Relaxed structures: MoO3

Sheets with different numbers of (001) layers were taken from layered MoO3, stacked as in the bulk. Each sheet stands free in vacuum, and its atoms and in-plane lattice relaxed.

MoO3 (P21/m), relaxed in vdW-DF-cx (SIESTA):
{"group": "P2_1/m", "cell": {"a": 3.892, "b": 3.709, "c": 7.217, "beta": 103.41}, "sites": [["Mo", "2e", 0.3415, 0.75, 0.295], ["O", "2e", 0.0963, 0.25, 0.6722], ["O", "2e", 0.276, 0.75, 0.0542], ["O", "2e", 0.4458, 0.25, 0.3705]]}

A sheet of MoO3 (P21/m), 1 layer, relaxed in vdW-DF-cx (SIESTA):
8
Lattice="3.6923 0 0 0 3.8667 0 0 0 19.2693" pbc="T T F"
O 0.923 2.888 6.481
Mo 0.923 3.02 8.171
O 0.923 0.917 8.417
O 2.769 2.753 8.714
O 0.923 2.777 10.555
O 2.769 0.747 10.852
Mo 2.769 2.51 11.098
O 2.769 2.642 12.788

A sheet of MoO3 (P21/m), 2 layers, relaxed in vdW-DF-cx (SIESTA):
16
Lattice="3.6999 0 0 0 3.8769 0 0 0 26.333" pbc="T T F"
O 0.925 2.892 6.464
Mo 0.925 3.031 8.154
O 0.925 0.917 8.394
O 2.775 2.76 8.692
O 0.925 2.781 10.524
O 2.775 0.748 10.821
Mo 2.775 2.508 11.06
O 2.775 2.646 12.751
O 0.925 0.689 13.582
Mo 0.925 0.827 15.273
O 0.925 2.588 15.512
O 2.775 0.555 15.809
O 0.925 0.575 17.641
O 2.775 2.419 17.939
Mo 2.775 0.305 18.179
O 2.775 0.443 19.869
